Relaxed structures: Ge4Si5C3

In Ge4Si5C3, one Ge atom in 12 (site 1 of 4) was replaced by Sb or Bi. All runs used one cell of 36 atoms, in which the atoms and the lattice relaxed.

Ge4Si5C3 (P3m1), relaxed in r2SCAN (our DFT code):
{"group": "P3m1", "cell": {"a": 3.492, "c": 18.069}, "sites": [["C", "1a", 0, 0, 0.7601], ["C", "1a", 0, 0, 0.8477], ["C", "1c", "2/3", "1/3", 0.5584], ["Ge", "1b", "1/3", "2/3", 0.0764], ["Ge", "1b", "1/3", "2/3", 0.7213], ["Ge", "1c", "2/3", "1/3", 0.013], ["Ge", "1c", "2/3", "1/3", 0.4467], ["Si", "1a", 0, 0, 0.2607], ["Si", "1a", 0, 0, 0.3886], ["Si", "1b", "1/3", "2/3", 0.207], ["Si", "1b", "1/3", "2/3", 0.5883], ["Si", "1c", "2/3", "1/3", 0.8819]]}

Ge4Si5C3 (P3m1), relaxed in PBEsol (our DFT code):
{"group": "P3m1", "cell": {"a": 3.408, "c": 18.416}, "sites": [["C", "1a", 0, 0, 0.7597], ["C", "1a", 0, 0, 0.8453], ["C", "1c", "2/3", "1/3", 0.5615], ["Ge", "1b", "1/3", "2/3", 0.0772], ["Ge", "1b", "1/3", "2/3", 0.721], ["Ge", "1c", "2/3", "1/3", 0.0074], ["Ge", "1c", "2/3", "1/3", 0.452], ["Si", "1a", 0, 0, 0.2639], ["Si", "1a", 0, 0, 0.3878], ["Si", "1b", "1/3", "2/3", 0.2052], ["Si", "1b", "1/3", "2/3", 0.5904], ["Si", "1c", "2/3", "1/3", 0.8786]]}

Ge4Si5C3 (P3m1), relaxed in HSE06 (our DFT code):
{"group": "P3m1", "cell": {"a": 3.492, "c": 18.026}, "sites": [["C", "1a", 0, 0, 0.1526], ["C", "1a", 0, 0, 0.2401], ["C", "1b", "1/3", "2/3", 0.4417], ["Ge", "1b", "1/3", "2/3", 0.5534], ["Ge", "1b", "1/3", "2/3", 0.987], ["Ge", "1c", "2/3", "1/3", 0.2785], ["Ge", "1c", "2/3", "1/3", 0.9236], ["Si", "1a", 0, 0, 0.6107], ["Si", "1a", 0, 0, 0.7392], ["Si", "1b", "1/3", "2/3", 0.1187], ["Si", "1c", "2/3", "1/3", 0.412], ["Si", "1c", "2/3", "1/3", 0.7925]]}

Ge4Si5C3 (P3m1), relaxed in HSEsol (our DFT code):
{"group": "P3m1", "cell": {"a": 3.443, "c": 18.066}, "sites": [["C", "1a", 0, 0, 0.1532], ["C", "1a", 0, 0, 0.2404], ["C", "1c", "2/3", "1/3", 0.4406], ["Ge", "1b", "1/3", "2/3", 0.2787], ["Ge", "1b", "1/3", "2/3", 0.9233], ["Ge", "1c", "2/3", "1/3", 0.5513], ["Ge", "1c", "2/3", "1/3", 0.9889], ["Si", "1a", 0, 0, 0.6113], ["Si", "1a", 0, 0, 0.7382], ["Si", "1b", "1/3", "2/3", 0.4111], ["Si", "1b", "1/3", "2/3", 0.7935], ["Si", "1c", "2/3", "1/3", 0.1196]]}

Ge4Si5C3 (P3m1), relaxed in LDA (CP2K):
{"group": "P3m1", "cell": {"a": 3.408, "c": 18.05}, "sites": [["C", "1a", 0, 0, 0.1536], ["C", "1a", 0, 0, 0.2402], ["C", "1c", "2/3", "1/3", 0.4402], ["Ge", "1b", "1/3", "2/3", 0.2791], ["Ge", "1b", "1/3", "2/3", 0.9235], ["Ge", "1c", "2/3", "1/3", 0.5506], ["Ge", "1c", "2/3", "1/3", 0.9894], ["Si", "1a", 0, 0, 0.6114], ["Si", "1a", 0, 0, 0.7375], ["Si", "1b", "1/3", "2/3", 0.4106], ["Si", "1b", "1/3", "2/3", 0.7943], ["Si", "1c", "2/3", "1/3", 0.1195]]}

Sb substituting for Ge (site 1 of 4) in Ge4Si5C3 (P3m1), 1 in 12, relaxed in r2SCAN (our DFT code):
{"group": "P31m", "cell": {"a": 6.168, "c": 17.887}, "sites": [["C", "3c", 0, 0.3579, 0.8489], ["C", "3c", 0, 0.3991, 0.7645], ["C", "3c", 0, 0.6661, 0.5573], ["Ge", "1a", 0, 0, 0.0783], ["Ge", "2b", "1/3", "2/3", 0.073], ["Ge", "2b", "1/3", "2/3", 0.7245], ["Ge", "3c", 0, 0.6661, 0.445], ["Ge", "3c", 0, 0.6731, 0.0118], ["Sb", "1a", 0, 0, 0.7308], ["Si", "1a", 0, 0, 0.2094], ["Si", "1a", 0, 0, 0.5873], ["Si", "2b", "1/3", "2/3", 0.2057], ["Si", "2b", "1/3", "2/3", 0.5894], ["Si", "3c", 0, 0.3334, 0.389], ["Si", "3c", 0, 0.3358, 0.2589], ["Si", "3c", 0, 0.6762, 0.8776]]}

Sb substituting for Ge (site 1 of 4) in Ge4Si5C3 (P3m1), 1 in 12, relaxed in PBEsol (our DFT code):
{"group": "P31m", "cell": {"a": 6.115, "c": 17.956}, "sites": [["C", "3c", 0, 0.3566, 0.8482], ["C", "3c", 0, 0.3986, 0.7645], ["C", "3c", 0, 0.6663, 0.5588], ["Ge", "1a", 0, 0, 0.0803], ["Ge", "2b", "1/3", "2/3", 0.0722], ["Ge", "2b", "1/3", "2/3", 0.7242], ["Ge", "3c", 0, 0.6665, 0.4471], ["Ge", "3c", 0, 0.6766, 0.0098], ["Sb", "1a", 0, 0, 0.7314], ["Si", "1a", 0, 0, 0.2108], ["Si", "1a", 0, 0, 0.588], ["Si", "2b", "1/3", "2/3", 0.2042], ["Si", "2b", "1/3", "2/3", 0.5899], ["Si", "3c", 0, 0.3339, 0.3888], ["Si", "3c", 0, 0.3382, 0.2597], ["Si", "3c", 0, 0.679, 0.8759]]}

Sb substituting for Ge (site 1 of 4) in Ge4Si5C3 (P3m1), 1 in 12, relaxed in HSE06 (our DFT code):
{"group": "P31m", "cell": {"a": 6.142, "c": 17.894}, "sites": [["C", "3c", 0, 0.3565, 0.8483], ["C", "3c", 0, 0.3971, 0.7639], ["C", "3c", 0, 0.6665, 0.5579], ["Ge", "1a", 0, 0, 0.0795], ["Ge", "2b", "1/3", "2/3", 0.0729], ["Ge", "2b", "1/3", "2/3", 0.7245], ["Ge", "3c", 0, 0.6666, 0.446], ["Ge", "3c", 0, 0.6748, 0.0107], ["Sb", "1a", 0, 0, 0.7318], ["Si", "1a", 0, 0, 0.2105], ["Si", "1a", 0, 0, 0.5878], ["Si", "2b", "1/3", "2/3", 0.2056], ["Si", "2b", "1/3", "2/3", 0.5896], ["Si", "3c", 0, 0.3339, 0.3894], ["Si", "3c", 0, 0.3368, 0.2595], ["Si", "3c", 0, 0.6774, 0.8761]]}

Sb substituting for Ge (site 1 of 4) in Ge4Si5C3 (P3m1), 1 in 12, relaxed in LDA (CP2K):
{"group": "P31m", "cell": {"a": 6.065, "c": 17.743}, "sites": [["C", "3c", 0, 0.3563, 0.8488], ["C", "3c", 0, 0.403, 0.7653], ["C", "3c", 0, 0.6663, 0.5577], ["Ge", "1a", 0, 0, 0.0793], ["Ge", "2b", "1/3", "2/3", 0.0718], ["Ge", "2b", "1/3", "2/3", 0.7246], ["Ge", "3c", 0, 0.666, 0.4461], ["Ge", "3c", 0, 0.6756, 0.0112], ["Sb", "1a", 0, 0, 0.7296], ["Si", "1a", 0, 0, 0.21], ["Si", "1a", 0, 0, 0.5869], ["Si", "2b", "1/3", "2/3", 0.2041], ["Si", "2b", "1/3", "2/3", 0.5899], ["Si", "3c", 0, 0.3335, 0.3889], ["Si", "3c", 0, 0.3375, 0.2593], ["Si", "3c", 0, 0.678, 0.8773]]}

Bi substituting for Ge (site 1 of 4) in Ge4Si5C3 (P3m1), 1 in 12, relaxed in r2SCAN (our DFT code):
{"group": "P31m", "cell": {"a": 6.177, "c": 17.936}, "sites": [["Bi", "1a", 0, 0, 0.7305], ["C", "3c", 0, 0.358, 0.8495], ["C", "3c", 0, 0.409, 0.7661], ["C", "3c", 0, 0.6653, 0.556], ["Ge", "1a", 0, 0, 0.0787], ["Ge", "2b", "1/3", "2/3", 0.0732], ["Ge", "2b", "1/3", "2/3", 0.7251], ["Ge", "3c", 0, 0.665, 0.4441], ["Ge", "3c", 0, 0.6736, 0.0125], ["Si", "1a", 0, 0, 0.2094], ["Si", "1a", 0, 0, 0.5843], ["Si", "2b", "1/3", "2/3", 0.2056], ["Si", "2b", "1/3", "2/3", 0.589], ["Si", "3c", 0, 0.3326, 0.3883], ["Si", "3c", 0, 0.3357, 0.2585], ["Si", "3c", 0, 0.6734, 0.8786]]}

Bi substituting for Ge (site 1 of 4) in Ge4Si5C3 (P3m1), 1 in 12, relaxed in PBEsol (our DFT code):
{"group": "P31m", "cell": {"a": 6.125, "c": 18.006}, "sites": [["Bi", "1a", 0, 0, 0.7303], ["C", "3c", 0, 0.3563, 0.849], ["C", "3c", 0, 0.4108, 0.7667], ["C", "3c", 0, 0.6653, 0.5575], ["Ge", "1a", 0, 0, 0.0808], ["Ge", "2b", "1/3", "2/3", 0.0723], ["Ge", "2b", "1/3", "2/3", 0.725], ["Ge", "3c", 0, 0.6648, 0.4461], ["Ge", "3c", 0, 0.6772, 0.0103], ["Si", "1a", 0, 0, 0.2108], ["Si", "1a", 0, 0, 0.5847], ["Si", "2b", "1/3", "2/3", 0.2041], ["Si", "2b", "1/3", "2/3", 0.5896], ["Si", "3c", 0, 0.3326, 0.3881], ["Si", "3c", 0, 0.3381, 0.2594], ["Si", "3c", 0, 0.6764, 0.8767]]}

Bi substituting for Ge (site 1 of 4) in Ge4Si5C3 (P3m1), 1 in 12, relaxed in HSE06 (our DFT code):
{"group": "P31m", "cell": {"a": 6.152, "c": 17.947}, "sites": [["Bi", "1a", 0, 0, 0.7309], ["C", "3c", 0, 0.3563, 0.849], ["C", "3c", 0, 0.4078, 0.7657], ["C", "3c", 0, 0.6656, 0.5566], ["Ge", "1a", 0, 0, 0.0796], ["Ge", "2b", "1/3", "2/3", 0.0733], ["Ge", "2b", "1/3", "2/3", 0.7253], ["Ge", "3c", 0, 0.6651, 0.445], ["Ge", "3c", 0, 0.6747, 0.0113], ["Si", "1a", 0, 0, 0.2102], ["Si", "1a", 0, 0, 0.5847], ["Si", "2b", "1/3", "2/3", 0.2057], ["Si", "2b", "1/3", "2/3", 0.5893], ["Si", "3c", 0, 0.3328, 0.3887], ["Si", "3c", 0, 0.3363, 0.2591], ["Si", "3c", 0, 0.6741, 0.8771]]}

Bi substituting for Ge (site 1 of 4) in Ge4Si5C3 (P3m1), 1 in 12, relaxed in HSEsol (our DFT code):
{"group": "P31m", "cell": {"a": 6.11, "c": 17.86}, "sites": [["Bi", "1a", 0, 0, 0.7308], ["C", "3c", 0, 0.3554, 0.8492], ["C", "3c", 0, 0.4083, 0.7658], ["C", "3c", 0, 0.6656, 0.5569], ["Ge", "1a", 0, 0, 0.0797], ["Ge", "2b", "1/3", "2/3", 0.0727], ["Ge", "2b", "1/3", "2/3", 0.7253], ["Ge", "3c", 0, 0.6651, 0.4454], ["Ge", "3c", 0, 0.6755, 0.0111], ["Si", "1a", 0, 0, 0.21], ["Si", "1a", 0, 0, 0.5848], ["Si", "2b", "1/3", "2/3", 0.2048], ["Si", "2b", "1/3", "2/3", 0.5895], ["Si", "3c", 0, 0.3329, 0.3888], ["Si", "3c", 0, 0.3369, 0.2591], ["Si", "3c", 0, 0.6745, 0.877]]}

Bi substituting for Ge (site 1 of 4) in Ge4Si5C3 (P3m1), 1 in 12, relaxed in LDA (CP2K):
{"group": "P31m", "cell": {"a": 6.078, "c": 17.778}, "sites": [["Bi", "1a", 0, 0, 0.7287], ["C", "3c", 0, 0.3564, 0.8496], ["C", "3c", 0, 0.4137, 0.7673], ["C", "3c", 0, 0.6656, 0.5565], ["Ge", "1a", 0, 0, 0.0796], ["Ge", "2b", "1/3", "2/3", 0.0719], ["Ge", "2b", "1/3", "2/3", 0.7255], ["Ge", "3c", 0, 0.6646, 0.4451], ["Ge", "3c", 0, 0.6759, 0.0117], ["Si", "1a", 0, 0, 0.2099], ["Si", "1a", 0, 0, 0.5838], ["Si", "2b", "1/3", "2/3", 0.2041], ["Si", "2b", "1/3", "2/3", 0.5896], ["Si", "3c", 0, 0.3325, 0.3883], ["Si", "3c", 0, 0.3372, 0.2588], ["Si", "3c", 0, 0.676, 0.8779]]}
